Relaxed structures: Mn2Rh5Cu

Hydrostatic pressure was applied to Mn2Rh5Cu. The atoms and the lattice relaxed at each pressure.

Mn2Rh5Cu (I4/mmm), at 4 GPa, spin-polarized, not the ground state, relaxed in PBEsol (VASP):
{"group": "I4/mmm", "cell": {"a": 5.283, "c": 7.325}, "sites": [["Cu", "2a", 0, 0, 0], ["Mn", "4c", 0, 0.5, 0], ["Rh", "2b", 0, 0, 0.5], ["Rh", "8f", 0.25, 0.25, 0.25]]}

Mn2Rh5Cu (I4/mmm), at 8 GPa, spin-polarized, not the ground state, relaxed in PBEsol (VASP):
{"group": "I4/mmm", "cell": {"a": 5.258, "c": 7.28}, "sites": [["Cu", "2a", 0, 0, 0], ["Mn", "4c", 0, 0.5, 0], ["Rh", "2b", 0, 0, 0.5], ["Rh", "8f", 0.25, 0.25, 0.25]]}

Mn2Rh5Cu (I4/mmm), at 12 GPa, spin-polarized, not the ground state, relaxed in PBEsol (VASP):
{"group": "I4/mmm", "cell": {"a": 5.234, "c": 7.24}, "sites": [["Cu", "2a", 0, 0, 0], ["Mn", "4c", 0, 0.5, 0], ["Rh", "2b", 0, 0, 0.5], ["Rh", "8f", 0.25, 0.25, 0.25]]}

Mn2Rh5Cu (I4/mmm), at 16 GPa, spin-polarized, not the ground state, relaxed in PBEsol (VASP):
{"group": "I4/mmm", "cell": {"a": 5.212, "c": 7.202}, "sites": [["Cu", "2a", 0, 0, 0], ["Mn", "4c", 0, 0.5, 0], ["Rh", "2b", 0, 0, 0.5], ["Rh", "8f", 0.25, 0.25, 0.25]]}
